Crystal record: Pt4PdCu4 (I4/mmm)

The starting structure is a calculated one from the Alexandria database (agm006040400).

How was it computed?
The geometry is from r2SCAN (our DFT code, 500 eV cutoff) under symmetry constraints. Single-point runs followed with the hybrid HSE06 (our DFT code). Values from PBEsol (our DFT code) and the machine-learned potential PET-OMAD-S follow a separate relaxation.

Computing times, on virtual CPUs of a shared AMD EPYC server
Method | k-points | One run
r2SCAN (our DFT code) | 9×9×9 | 85 s on 1 CPU
r2SCAN (VASP) | 9×9×9 | not given
PBEsol (our DFT code) | 9×9×9 | 52 s on 1 CPU
TM (VASP) | 9×9×9 | not given
r2SCAN+SOC (our DFT code) | 9×9×9 | 1.8 min on 4 CPUs
HSE06 (our DFT code) | 9×9×9 | 42 s on 16 CPUs
PET-OMAD-S | n/a | under 1 s on 1 CPU
One run is the wall time to compute the 9-atom cell from scratch, at fixed geometry with those k-points, plus any analysis of its bands, orbitals and charges, which differs between methods.

HSE06 tends to make a metal's bands too wide and its moments too large, so a GGA is often nearer to measurement. The density of states is a broadened average over interpolated bands, and can be 20% or more from the value at the Fermi level itself.

Where are the atoms?
The crystal is tetragonal (I4/mmm). Its primitive cell in fractional coordinates:
a, b, c = 5.979, 5.979, 5.979 Å; α, β, γ = 95.99°, 95.99°, 142.32°
Cu 0 0.34 0.34
Cu 0 0.66 0.66
Cu 0.34 0 0.34
Cu 0.66 0 0.66
Pd 0 0 0
Pt 0.3298 0.3298 0.6597
Pt 0.6702 0.6702 0.3403
Pt 0.3298 0.6702 0
Pt 0.6702 0.3298 0

What does the calculation predict?
Property | r2SCAN | HSE06 | PBEsol | PET-OMAD-S
Formation energy (eV/atom) | −0.112 | n/a | −0.084 | −0.098
Volume per atom (Å³) | 13.74 | n/a | 13.51 | 13.47
Bulk modulus (GPa) | n/a | n/a | 222 | 209
Density of states at E_F (states/eV per atom) | 0.63 | 0.38 | 0.71 | n/a
Shear modulus (GPa) | n/a | n/a | 71 | 62
Debye temperature from elasticity (K) | n/a | n/a | 301 | 281
Highest phonon at Γ (cm⁻¹) | n/a | n/a | 218 | 211

It has no band gap in r2SCAN, and the states at the Fermi level are mainly Pt d. It has none in HSE06 either.

What is known of its stability?
At 0 K, PBEsol finds no imaginary vibration at the zone centre.